Relaxed structures: InGa5AlSb7

In InGa5AlSb7, one Sb atom in 21 (site 4 of 7) was replaced by Ge, Se or Sn. All runs used one cell of 42 atoms, in which the atoms and the lattice relaxed.

Ge substituting for Sb (site 4 of 7) in InGa5AlSb7 (Cm), 1 in 21, relaxed in r2SCAN:
42
Lattice="6.5378 -3.7741 0.013 0.0004 7.5489 -0.0067 -2.1422 1.236 25.022" pbc="T T T"
Sb 0.004 -0.002 2.614
Sb 4.363 -0.002 2.626
Sb 2.184 3.772 2.614
Ga 2.18 1.258 3.494
Ga 0.005 5.032 3.488
Ga 4.361 5.029 3.494
Sb 0.009 5.033 6.145
Sb 2.18 1.258 6.152
Sb 4.363 5.025 6.152
Al 2.188 -1.256 7.045
Al -0.004 2.518 7.038
Al 4.361 2.508 7.045
Sb 2.241 -1.243 9.7
Sb -0.024 2.53 9.694
Sb 4.376 2.456 9.7
In 2.193 3.767 10.809
In 0.013 7.539 10.803
In 4.372 -0.008 11.021
Sb 0.022 -0.014 13.616
Ge 4.383 -0.014 13.641
Sb 2.202 3.761 13.616
Ga 4.378 -2.379 14.371
Ga 2.328 1.172 14.362
Ga -0.11 4.946 14.358
Sb 2.211 1.24 17.043
Sb 0.03 5.015 17.037
Sb 4.389 -2.533 17.05
Ga 2.209 -1.273 17.924
Ga 0.024 2.502 17.916
Ga 4.386 2.497 17.924
Sb 0.037 2.495 20.58
Sb 4.394 2.498 20.587
Sb 2.213 6.269 20.58
Ga 0.033 -0.019 21.456
Ga 4.391 -0.019 21.458
Ga 2.212 3.755 21.456
Sb 0.039 -0.022 24.115
Sb 4.397 -0.022 24.118
Sb 2.218 3.751 24.115
Ga 4.395 -2.537 24.994
Ga 2.216 1.236 24.992
Ga 0.036 5.011 24.981

Ge substituting for Sb (site 4 of 7) in InGa5AlSb7 (Cm), 1 in 21, relaxed in PBEsol:
42
Lattice="6.5131 -3.7598 0.0163 -0.0001 7.5193 -0.0082 -2.1244 1.2262 24.9097" pbc="T T T"
Sb 0.005 -0.003 2.602
Sb 4.348 -0.003 2.617
Sb 2.176 3.757 2.602
Ga 2.172 1.253 3.478
Ga 0.005 5.012 3.471
Ga 4.345 5.008 3.479
Sb 2.173 1.252 6.126
Sb 0.01 5.012 6.117
Sb 4.348 5.004 6.126
Al 2.181 -1.252 7.019
Al -0.002 2.508 7.011
Al 4.346 2.497 7.019
Sb 2.24 -1.239 9.666
Sb 4.364 2.44 9.666
Sb -0.022 2.52 9.659
In 2.19 3.75 10.765
In 0.017 7.508 10.757
In 4.359 -0.01 10.982
Ge 4.372 -0.018 13.59
Sb 2.2 3.743 13.559
Sb 0.028 7.502 13.551
Ga 4.367 -2.378 14.305
Ga 2.321 1.166 14.295
Ga -0.1 4.926 14.289
Sb 2.207 1.233 16.964
Sb 0.038 4.993 16.957
Sb 4.379 4.99 16.965
Ga 2.209 -1.271 17.841
Ga 0.029 2.489 17.832
Ga 4.375 2.482 17.841
Sb 0.045 2.481 20.485
Sb 4.386 2.483 20.493
Sb 2.213 6.24 20.485
Ga 0.041 -0.023 21.357
Ga 4.382 -0.023 21.361
Ga 2.211 3.736 21.357
Sb 0.049 -0.027 24.006
Sb 4.39 -0.027 24.011
Sb 2.219 3.731 24.006
Ga 4.388 -2.532 24.883
Ga 2.217 1.226 24.88
Ga 0.045 4.986 24.867

Se substituting for Sb (site 4 of 7) in InGa5AlSb7 (Cm), 1 in 21, relaxed in r2SCAN:
42
Lattice="6.5839 -3.8012 0.0046 0.0053 7.6117 -0.0023 -2.1815 1.2594 24.9816" pbc="T T T"
Sb 0.003 -0.001 2.61
Sb 4.393 0.002 2.622
Sb 2.2 3.806 2.61
Ga 2.193 1.272 3.465
Ga 0.008 5.076 3.462
Ga 4.395 5.073 3.464
Sb 2.191 1.273 6.14
Sb 0.014 5.077 6.137
Sb 4.397 5.067 6.14
Al 2.208 -1.26 7.001
Al -0.011 2.545 7.004
Al 4.394 2.525 7.001
Sb 2.21 -1.261 9.677
Sb -0.012 2.545 9.682
Sb 4.395 2.524 9.677
In 0.001 -0.001 10.733
In 2.2 3.807 10.733
In 4.386 0.006 10.824
Sb 2.21 3.804 13.538
Sb 0.014 7.603 13.535
Se 4.393 0.002 13.593
Ga 4.394 -2.516 14.424
Ga 2.214 1.26 14.423
Ga -0.01 5.061 14.42
Sb 4.403 -2.518 17.069
Sb 2.231 1.25 17.066
Sb -0.004 5.055 17.065
Ga 0.026 2.523 17.908
Ga 4.405 2.548 17.912
Ga 2.2 6.33 17.91
Sb 0.023 2.525 20.564
Sb 4.409 2.538 20.569
Sb 2.21 6.332 20.567
Ga 0.014 -0.008 21.43
Ga 4.405 -0.005 21.418
Ga 2.212 3.799 21.43
Sb 0.016 -0.01 24.084
Sb 4.406 -0.006 24.08
Sb 2.214 3.798 24.084
Ga 4.404 -2.541 24.937
Ga 2.211 1.262 24.942
Ga 0.017 5.065 24.932

Se substituting for Sb (site 4 of 7) in InGa5AlSb7 (Cm), 1 in 21, relaxed in PBEsol:
42
Lattice="6.5586 -3.7866 0.0056 0.0061 7.5837 -0.0028 -2.1702 1.2529 24.8661" pbc="T T T"
Sb 0.003 -0.001 2.595
Sb 4.377 0.002 2.611
Sb 2.192 3.792 2.595
Ga 2.184 1.268 3.444
Ga 0.009 5.058 3.441
Ga 4.379 5.054 3.443
Sb 2.182 1.269 6.109
Sb 4.383 5.046 6.109
Sb 0.018 5.059 6.106
Al 2.203 -1.255 6.969
Al -0.011 2.536 6.972
Al 4.378 2.513 6.969
Sb 2.205 -1.258 9.636
Sb -0.012 2.536 9.641
Sb 4.382 2.513 9.636
In 0.003 -0.002 10.685
In 2.193 3.792 10.685
In 4.37 0.006 10.783
Se 4.378 0.001 13.535
Sb 2.205 3.79 13.476
Sb 0.017 7.573 13.473
Ga 4.38 -2.499 14.358
Ga 2.213 1.251 14.356
Ga -0.014 5.037 14.352
Sb 4.388 -2.508 16.995
Sb 2.226 1.243 16.992
Sb -0.002 5.034 16.989
Ga 0.029 2.512 17.826
Ga 4.391 2.54 17.83
Ga 2.192 6.305 17.827
Sb 0.026 2.514 20.472
Sb 4.395 2.529 20.477
Sb 2.203 6.307 20.474
Ga 0.017 -0.009 21.33
Ga 4.39 -0.005 21.314
Ga 2.206 3.783 21.33
Sb 0.019 -0.011 23.974
Sb 4.392 -0.006 23.966
Sb 2.209 3.783 23.974
Ga 4.389 -2.532 24.817
Ga 2.205 1.256 24.825
Ga 0.019 5.045 24.812

Sn substituting for Sb (site 4 of 7) in InGa5AlSb7 (Cm), 1 in 21, relaxed in r2SCAN:
42
Lattice="6.5606 -3.7854 0.0096 0.0039 7.5775 -0.0054 -2.1608 1.2439 25.1101" pbc="T T T"
Sb 0.003 -0.003 2.619
Sb 4.378 0.001 2.62
Sb 2.193 3.788 2.619
Ga 4.375 -2.523 3.493
Ga 2.19 1.263 3.489
Ga 0.003 5.049 3.483
Sb 2.194 1.26 6.148
Sb 0.002 5.047 6.142
Sb 4.377 -2.522 6.152
Al 0.007 2.522 7.029
Al 4.377 2.533 7.031
Al 2.186 6.311 7.026
Sb 2.213 -1.262 9.687
Sb 0.009 2.522 9.686
Sb 4.39 2.507 9.687
In 2.199 3.787 10.832
In 0.01 7.569 10.828
In 4.384 -0.004 10.884
Sb 0.013 -0.01 13.658
Sn 4.393 -0.01 13.657
Sb 2.203 3.779 13.658
Ga 4.382 -2.501 14.484
Ga 2.224 1.239 14.474
Ga -0.015 5.028 14.474
Sb 2.201 1.255 17.146
Sb 0.038 5.044 17.144
Sb 4.4 5.024 17.149
Ga 2.216 -1.271 18.025
Ga 0.012 2.517 18.016
Ga 4.396 2.504 18.024
Sb 2.216 -1.276 20.687
Sb 0.025 2.51 20.68
Sb 4.402 2.507 20.687
Ga 0.023 -0.016 21.545
Ga 2.213 3.774 21.545
Ga 4.399 -0.014 21.56
Sb 0.027 -0.018 24.206
Sb 4.403 -0.017 24.219
Sb 2.217 3.772 24.206
Ga 2.212 1.247 25.073
Ga 0.029 5.035 25.072
Ga 4.403 5.035 25.076

Sn substituting for Sb (site 4 of 7) in InGa5AlSb7 (Cm), 1 in 21, relaxed in PBEsol:
42
Lattice="6.5367 -3.772 0.0128 0.0015 7.5467 -0.0069 -2.1432 1.2346 24.9968" pbc="T T T"
Sb 0.004 -0.003 2.608
Sb 4.362 -0.001 2.609
Sb 2.185 3.772 2.608
Ga 4.361 -2.514 3.479
Ga 2.182 1.256 3.473
Ga 0.002 5.028 3.466
Sb 4.363 -2.513 6.128
Sb 2.187 1.253 6.122
Sb 0.002 5.025 6.115
Al 0.009 2.51 7.001
Al 4.362 2.521 7.003
Al 2.177 6.283 6.997
Sb 2.209 -1.26 9.652
Sb 0.009 2.512 9.651
Sb 4.377 2.493 9.652
In 4.37 -0.006 10.842
In 2.195 3.766 10.79
In 0.015 7.536 10.783
Sn 4.38 -0.014 13.602
Sb 2.2 3.76 13.599
Sb 0.021 7.533 13.592
Ga 4.374 -2.497 14.417
Ga 2.22 1.231 14.406
Ga -0.009 5.004 14.403
Sb 2.197 1.247 17.067
Sb 0.044 5.021 17.063
Sb 4.388 4.998 17.069
Ga 2.216 -1.269 17.941
Ga 0.017 2.504 17.932
Ga 4.385 2.487 17.941
Sb 2.217 -1.276 20.594
Sb 0.032 2.496 20.585
Sb 4.392 2.491 20.593
Ga 0.031 -0.02 21.445
Ga 2.211 3.754 21.445
Ga 4.39 -0.019 21.465
Sb 0.036 -0.023 24.096
Sb 4.396 -0.023 24.112
Sb 2.217 3.751 24.096
Ga 2.213 1.237 24.96
Ga 0.037 5.01 24.958
Ga 4.394 5.008 24.964
